Relaxed structures: Ga4N3P

In Ga4N3P, one N atom in 12 (site 3 of 3) was replaced by C, O or As. All runs used one cell of 32 atoms, in which the atoms and the lattice relaxed.

Ga4N3P (Pm), relaxed in r2SCAN (VASP):
{"group": "Pm", "cell": {"a": 5.488, "b": 3.344, "c": 5.836, "beta": 90.35}, "sites": [["Ga", "1a", 0.0126, 0, 0.1669], ["Ga", "1a", 0.5193, 0, 0.8674], ["Ga", "1b", 0.5169, 0.5, 0.3019], ["Ga", "1b", 0.9521, 0.5, 0.6669], ["N", "1a", 0.3797, 0, 0.1692], ["N", "1a", 0.8729, 0, 0.8456], ["N", "1b", 0.879, 0.5, 0.3211], ["P", "1b", 0.3675, 0.5, 0.6609]]}

Ga4N3P (Pm), relaxed in PBEsol (VASP):
{"group": "Pm", "cell": {"a": 5.476, "b": 3.333, "c": 5.825, "beta": 90.4}, "sites": [["Ga", "1a", 0.0134, 0, 0.1672], ["Ga", "1a", 0.5195, 0, 0.8681], ["Ga", "1b", 0.5177, 0.5, 0.3012], ["Ga", "1b", 0.9503, 0.5, 0.667], ["N", "1a", 0.3797, 0, 0.1695], ["N", "1a", 0.8731, 0, 0.846], ["N", "1b", 0.8795, 0.5, 0.3209], ["P", "1b", 0.3668, 0.5, 0.66]]}

C substituting for N (site 3 of 3) in Ga4N3P (Pm), 1 in 12, spin-polarized, relaxed in r2SCAN (VASP):
32
Lattice="-5.5194 0 -5.8776 5.5525 0 -5.9087 5.5359 -6.5631 -0.0156" pbc="T T T"
N 2.133 -3.281 -10.81
Ga 0.103 0 -10.837
Ga 2.909 -4.929 -10.019
Ga 2.915 -1.642 -10.009
N 4.89 -4.917 -9.879
P 2.052 -4.894 -7.93
Ga 5.266 -4.918 -7.881
P 7.549 -4.937 -7.94
Ga -0.27 -1.645 -7.865
P 2.013 -1.626 -7.924
N -0.686 -3.273 -6.791
N 4.85 -3.29 -6.807
N -0.704 0 -6.796
Ga 2.926 -3.259 -6.656
Ga -2.64 0 -6.647
Ga 2.934 0 -6.633
Ga 0.083 -3.289 -4.911
N 2.117 -3.282 -4.917
Ga 5.619 -3.274 -4.926
N -3.391 0 -4.887
Ga 0.067 0 -4.907
N 2.079 0 -4.903
Ga 2.898 -4.921 -4.116
Ga 2.893 -1.634 -4.126
N 4.879 -4.906 -4.019
N -0.657 -1.657 -4.004
N 4.874 -1.646 -3.986
Ga 5.271 -4.943 -1.979
P 2.036 -1.669 -2.037
Ga -0.264 -1.62 -1.964
C -0.693 0 -0.9
Ga 2.91 -3.304 -0.763

C substituting for N (site 3 of 3) in Ga4N3P (Pm), 1 in 12, spin-polarized, relaxed in PBEsol (VASP):
32
Lattice="-5.5038 0 -5.8639 5.5434 0 -5.9011 5.5236 -6.538 -0.0186" pbc="T T T"
N 2.134 -3.268 -10.791
Ga 0.115 0 -10.815
Ga 2.914 -4.91 -10.007
Ga 2.919 -1.636 -9.995
N 4.888 -4.899 -9.865
P 2.048 -4.873 -7.923
Ga 5.247 -4.899 -7.869
P 7.53 -4.921 -7.935
Ga -0.277 -1.639 -7.85
P 2.007 -1.617 -7.916
N -0.678 -3.261 -6.776
N 4.845 -3.277 -6.795
N -0.699 0 -6.78
Ga 2.925 -3.244 -6.642
Ga -2.632 0 -6.631
Ga 2.934 0 -6.616
Ga 0.091 -3.277 -4.901
N 2.114 -3.27 -4.908
Ga 5.614 -3.261 -4.919
N -3.382 0 -4.875
Ga 0.074 0 -4.895
N 2.076 0 -4.893
Ga 2.899 -4.902 -4.113
Ga 2.894 -1.628 -4.125
N 4.873 -4.887 -4.015
N -0.651 -1.651 -3.996
N 4.868 -1.639 -3.982
Ga 5.252 -4.923 -1.98
P 2.028 -1.665 -2.04
Ga -0.272 -1.615 -1.961
C -0.688 0 -0.895
Ga 2.905 -3.294 -0.759

O substituting for N (site 3 of 3) in Ga4N3P (Pm), 1 in 12, relaxed in r2SCAN (VASP):
32
Lattice="-5.4553 0 -5.8598 5.4831 0 -5.8863 5.4692 -6.7481 -0.0133" pbc="T T T"
N 2.109 -3.375 -10.756
Ga 0.108 0 -10.672
Ga 2.851 -5.059 -9.977
Ga 2.854 -1.692 -9.991
N 4.839 -5.061 -9.871
P 2.016 -5.074 -7.865
P 7.53 -5.056 -7.882
P 2.061 -1.692 -7.868
Ga 5.224 -5.075 -7.827
Ga -0.245 -1.673 -7.814
N -0.681 -3.358 -6.779
N 4.789 -3.39 -6.792
N -0.681 0 -6.771
Ga 2.845 -3.391 -6.659
Ga 2.823 0 -6.659
Ga -2.623 0 -6.643
Ga 0.082 -3.381 -4.907
N 2.095 -3.374 -4.883
Ga 5.552 -3.367 -4.921
N -3.379 0 -4.866
Ga 0.076 0 -4.898
N 2.104 0 -4.884
Ga 2.84 -5.056 -4.118
Ga 2.837 -1.689 -4.104
N 4.822 -5.053 -4.025
N -0.647 -1.695 -4.012
N 4.825 -1.687 -3.997
Ga 5.19 -4.972 -2.022
Ga -0.279 -1.776 -2.009
P 2.002 -1.674 -1.992
Ga 2.831 -3.358 -0.786
O -0.694 0 -0.846

O substituting for N (site 3 of 3) in Ga4N3P (Pm), 1 in 12, relaxed in PBEsol (VASP):
32
Lattice="-5.4382 0 -5.8494 5.469 0 -5.8787 5.4536 -6.7285 -0.0146" pbc="T T T"
N 2.105 -3.365 -10.738
Ga 0.116 0 -10.649
Ga 2.849 -5.044 -9.966
Ga 2.853 -1.687 -9.982
N 4.83 -5.046 -9.856
P 2.008 -5.061 -7.859
P 7.507 -5.039 -7.878
P 2.054 -1.689 -7.863
Ga 5.202 -5.06 -7.815
Ga -0.252 -1.668 -7.801
N 4.778 -3.38 -6.78
N -0.676 -3.348 -6.765
N -0.674 0 -6.757
Ga 2.838 -3.382 -6.646
Ga -2.612 0 -6.627
Ga 2.816 0 -6.647
Ga 0.087 -3.373 -4.9
N 2.09 -3.364 -4.874
Ga 5.541 -3.356 -4.915
N -3.367 0 -4.854
Ga 0.084 0 -4.889
N 2.1 0 -4.875
Ga 2.837 -5.041 -4.118
Ga 2.833 -1.685 -4.102
N 4.813 -5.038 -4.024
N -0.641 -1.69 -4.01
N 4.815 -1.682 -3.991
Ga 5.163 -4.96 -2.02
Ga -0.29 -1.769 -2.006
P 1.993 -1.668 -1.995
Ga 2.823 -3.346 -0.782
O -0.687 0 -0.844

As substituting for N (site 3 of 3) in Ga4N3P (Pm), 1 in 12, relaxed in r2SCAN (VASP):
32
Lattice="-5.5382 0 -5.9048 5.5721 0 -5.9367 5.5551 -6.7856 -0.016" pbc="T T T"
N 2.163 -3.396 -10.856
Ga 0.221 0 -10.593
Ga 2.911 -5.104 -10.073
Ga 2.931 -1.727 -10.038
N 4.917 -5.082 -9.897
P 7.545 -5.044 -7.969
P 1.99 -1.741 -7.953
P 2.138 -5.057 -7.938
Ga 5.262 -5.103 -7.872
Ga -0.293 -1.682 -7.856
N 4.872 -3.434 -6.855
N -0.683 -3.351 -6.839
N -0.731 0 -6.807
Ga 2.926 -3.359 -6.713
Ga -2.705 0 -6.675
Ga 2.57 0 -6.706
Ga 0.107 -3.435 -4.979
Ga 5.662 -3.351 -4.995
N 2.146 -3.39 -4.936
Ga 0.022 0 -4.901
N 2.02 0 -4.867
N -3.333 0 -4.836
Ga 2.894 -1.682 -4.152
Ga 2.914 -5.058 -4.117
N 4.904 -5.004 -4.102
N -0.651 -1.782 -4.086
N 4.9 -1.704 -3.976
Ga 5.4 -4.826 -2.163
Ga -0.155 -1.959 -2.147
P 2.121 -1.729 -2.018
As -0.688 0 -0.95
Ga 2.909 -3.426 -0.792

As substituting for N (site 3 of 3) in Ga4N3P (Pm), 1 in 12, relaxed in PBEsol (VASP):
32
Lattice="-5.5235 0 -5.8994 5.5601 0 -5.9339 5.5418 -6.7572 -0.0172" pbc="T T T"
N 2.161 -3.382 -10.848
Ga 0.23 0 -10.572
Ga 2.911 -5.086 -10.074
Ga 2.933 -1.722 -10.036
N 4.909 -5.06 -9.89
P 7.523 -5.019 -7.975
P 1.981 -1.738 -7.957
Ga 5.236 -5.085 -7.866
P 2.133 -5.033 -7.939
Ga -0.306 -1.672 -7.849
N 4.864 -3.42 -6.847
N -0.678 -3.337 -6.83
N -0.733 0 -6.798
Ga 2.925 -3.341 -6.7
Ga -2.704 0 -6.66
Ga 2.562 0 -6.699
Ga 0.113 -3.423 -4.974
Ga 5.655 -3.334 -4.992
N 2.142 -3.375 -4.932
Ga 0.023 0 -4.897
N 2.014 0 -4.864
N -3.321 0 -4.826
Ga 2.893 -1.672 -4.158
Ga 2.915 -5.035 -4.119
N 4.896 -4.981 -4.104
N -0.646 -1.776 -4.087
N 4.891 -1.697 -3.973
Ga 5.38 -4.796 -2.17
Ga -0.162 -1.961 -2.153
P 2.115 -1.724 -2.022
As -0.678 0 -0.945
Ga 2.907 -3.416 -0.784
